Relaxed structures: Ti9ZnIn2

One point defect at a time was put into Ti9ZnIn2: Zn-on-Ti antisite (site 2 of 4); In vacancy. The perfect cell has 24 atoms. Its lattice was held, and the atoms relaxed.

Ti9ZnIn2 (P4/mmm), relaxed in r2SCAN:
{"group": "P4/mmm", "cell": {"a": 4.111, "c": 12.278}, "sites": [["In", "2h", 0.5, 0.5, 0.329], ["Ti", "1a", 0, 0, 0], ["Ti", "2e", 0, 0.5, 0.5], ["Ti", "2g", 0, 0, 0.3284], ["Ti", "4i", 0, 0.5, 0.1582], ["Zn", "1c", 0.5, 0.5, 0]]}

Ti9ZnIn2 (P4/mmm), relaxed in PBEsol:
{"group": "P4/mmm", "cell": {"a": 4.068, "c": 12.148}, "sites": [["In", "2h", 0.5, 0.5, 0.3288], ["Ti", "1a", 0, 0, 0], ["Ti", "2e", 0, 0.5, 0.5], ["Ti", "2g", 0, 0, 0.3286], ["Ti", "4i", 0, 0.5, 0.158], ["Zn", "1c", 0.5, 0.5, 0]]}

Ti9ZnIn2 (P4/mmm), relaxed in r2SCAN+D3(BJ)-ATM:
{"group": "P4/mmm", "cell": {"a": 4.093, "c": 12.223}, "sites": [["In", "2h", 0.5, 0.5, 0.3289], ["Ti", "1a", 0, 0, 0], ["Ti", "2e", 0, 0.5, 0.5], ["Ti", "2g", 0, 0, 0.3283], ["Ti", "4i", 0, 0.5, 0.158], ["Zn", "1c", 0.5, 0.5, 0]]}

A neutral Zn-on-Ti antisite (site 2 of 4) in Ti9ZnIn2 (P4/mmm), 24-atom cell, relaxed in r2SCAN:
{"group": "Fmmm", "cell": {"a": 8.221, "b": 8.221, "c": 24.556}, "sites": [["In", "16m", 0, 0.2474, 0.0852], ["Ti", "4b", 0, 0, 0.5], ["Ti", "8d", 0.25, 0, 0.25], ["Ti", "8e", 0.25, 0.25, 0], ["Ti", "8i", 0, 0, 0.1725], ["Ti", "8i", 0, 0, 0.3288], ["Ti", "16j", 0.25, 0.25, 0.1701], ["Ti", "16n", 0.2465, 0, 0.4155], ["Zn", "4a", 0, 0, 0], ["Zn", "8c", 0, 0.25, 0.25]]}

A neutral Zn-on-Ti antisite (site 2 of 4) in Ti9ZnIn2 (P4/mmm), 24-atom cell, relaxed in PBEsol:
{"group": "Fmmm", "cell": {"a": 8.136, "b": 8.136, "c": 24.297}, "sites": [["In", "16m", 0, 0.2468, 0.0853], ["Ti", "4b", 0, 0, 0.5], ["Ti", "8d", 0.25, 0, 0.25], ["Ti", "8e", 0.25, 0.25, 0], ["Ti", "8i", 0, 0, 0.1726], ["Ti", "8i", 0, 0, 0.3287], ["Ti", "16j", 0.25, 0.25, 0.1704], ["Ti", "16n", 0.246, 0, 0.4156], ["Zn", "4a", 0, 0, 0], ["Zn", "8c", 0, 0.25, 0.25]]}

A neutral Zn-on-Ti antisite (site 2 of 4) in Ti9ZnIn2 (P4/mmm), 24-atom cell, relaxed in r2SCAN+D3(BJ)-ATM:
{"group": "Fmmm", "cell": {"a": 8.185, "b": 8.185, "c": 24.445}, "sites": [["In", "16m", 0, 0.2473, 0.0852], ["Ti", "4b", 0, 0, 0.5], ["Ti", "8d", 0.25, 0, 0.25], ["Ti", "8e", 0.25, 0.25, 0], ["Ti", "8i", 0, 0, 0.1725], ["Ti", "8i", 0, 0, 0.3288], ["Ti", "16j", 0.25, 0.25, 0.1702], ["Ti", "16n", 0.2466, 0, 0.4155], ["Zn", "4a", 0, 0, 0], ["Zn", "8c", 0, 0.25, 0.25]]}

A neutral In vacancy in Ti9ZnIn2 (P4/mmm), 24-atom cell, relaxed in r2SCAN:
{"group": "I4mm", "cell": {"a": 5.813, "c": 24.556}, "sites": [["In", "2a", 0, 0, 0.3351], ["In", "2a", 0, 0, 0.6647], ["In", "2a", 0, 0, 0.8333], ["Ti", "4b", 0, 0.5, 0.0016], ["Ti", "4b", 0, 0.5, 0.1642], ["Ti", "4b", 0, 0.5, 0.334], ["Ti", "8c", 0.2434, 0.2434, 0.0808], ["Ti", "8c", 0.2442, 0.2442, 0.2486], ["Ti", "8c", 0.2485, 0.2485, 0.9207], ["Zn", "2a", 0, 0, 0.0009], ["Zn", "2a", 0, 0, 0.5016]]}

A neutral In vacancy in Ti9ZnIn2 (P4/mmm), 24-atom cell, relaxed in PBEsol:
{"group": "I4mm", "cell": {"a": 5.753, "c": 24.297}, "sites": [["In", "2a", 0, 0, 0.3351], ["In", "2a", 0, 0, 0.6646], ["In", "2a", 0, 0, 0.833], ["Ti", "4b", 0, 0.5, 0.0018], ["Ti", "4b", 0, 0.5, 0.1642], ["Ti", "4b", 0, 0.5, 0.3338], ["Ti", "8c", 0.2426, 0.2426, 0.0812], ["Ti", "8c", 0.2436, 0.2436, 0.2481], ["Ti", "8c", 0.2487, 0.2487, 0.9208], ["Zn", "2a", 0, 0, 0.0009], ["Zn", "2a", 0, 0, 0.502]]}

A neutral In vacancy in Ti9ZnIn2 (P4/mmm), 24-atom cell, relaxed in r2SCAN+D3(BJ)-ATM:
{"group": "I4mm", "cell": {"a": 5.788, "c": 24.445}, "sites": [["In", "2a", 0, 0, 0.3351], ["In", "2a", 0, 0, 0.6646], ["In", "2a", 0, 0, 0.8333], ["Ti", "4b", 0, 0.5, 0.0017], ["Ti", "4b", 0, 0.5, 0.1641], ["Ti", "4b", 0, 0.5, 0.334], ["Ti", "8c", 0.2432, 0.2432, 0.0809], ["Ti", "8c", 0.2439, 0.2439, 0.2484], ["Ti", "8c", 0.2486, 0.2486, 0.9208], ["Zn", "2a", 0, 0, 0.0009], ["Zn", "2a", 0, 0, 0.5017]]}
